Relaxed structures: InGa3Al2P6

One point defect at a time was put into InGa3Al2P6: P vacancy (site 3 of 4); In-on-Ga antisite (site 2 of 2). The perfect cell has 24 atoms. Its lattice was held, and the atoms relaxed.

InGa3Al2P6 (Pmm2), relaxed in PBEsol (VASP):
{"group": "Pmm2", "cell": {"a": 3.901, "b": 11.714, "c": 5.524}, "sites": [["Al", "2h", 0.5, 0.1623, 0.5008], ["Ga", "1a", 0, 0, 0.0019], ["Ga", "2g", 0, 0.3271, 0.9991], ["In", "1d", 0.5, 0.5, 0.4999], ["P", "1b", 0, 0.5, 0.2172], ["P", "1c", 0.5, 0, 0.7557], ["P", "2g", 0, 0.1643, 0.2547], ["P", "2h", 0.5, 0.3225, 0.7581]]}

A neutral P vacancy (site 3 of 4) in InGa3Al2P6 (Pmm2), 24-atom cell, spin-polarized, relaxed in PBEsol (VASP):
{"group": "Amm2", "cell": {"a": 11.714, "b": 7.801, "c": 11.048}, "sites": [["Al", "4c", 0.1336, 0, 0.9901], ["Al", "4c", 0.1615, 0, 0.5033], ["Ga", "4d", 0, 0.2476, 0.7581], ["Ga", "8f", 0.3245, 0.2479, 0.2489], ["In", "2b", 0.5, 0, 0.4999], ["In", "2b", 0.5, 0, 0.9956], ["P", "2a", 0, 0, 0.3762], ["P", "4c", 0.3098, 0, 0.8703], ["P", "4c", 0.3213, 0, 0.3722], ["P", "4e", 0.5, 0.2489, 0.1412], ["P", "8f", 0.1591, 0.2463, 0.1226]]}

A neutral In-on-Ga antisite (site 2 of 2) in InGa3Al2P6 (Pmm2), 24-atom cell, relaxed in PBEsol (VASP):
{"group": "Amm2", "cell": {"a": 11.714, "b": 7.801, "c": 11.048}, "sites": [["Al", "8f", 0.1657, 0.2496, 0.2499], ["Ga", "2a", 0, 0, 0.4997], ["Ga", "4c", 0.3275, 0, 0.5005], ["Ga", "4c", 0.3311, 0, 0.0001], ["In", "2a", 0, 0, 0.999], ["In", "4e", 0.5, 0.2494, 0.2497], ["P", "2b", 0.5, 0, 0.3911], ["P", "2b", 0.5, 0, 0.8892], ["P", "4c", 0.1644, 0, 0.3733], ["P", "4c", 0.1757, 0, 0.8677], ["P", "4d", 0, 0.2378, 0.6304], ["P", "8f", 0.3238, 0.2487, 0.1195]]}
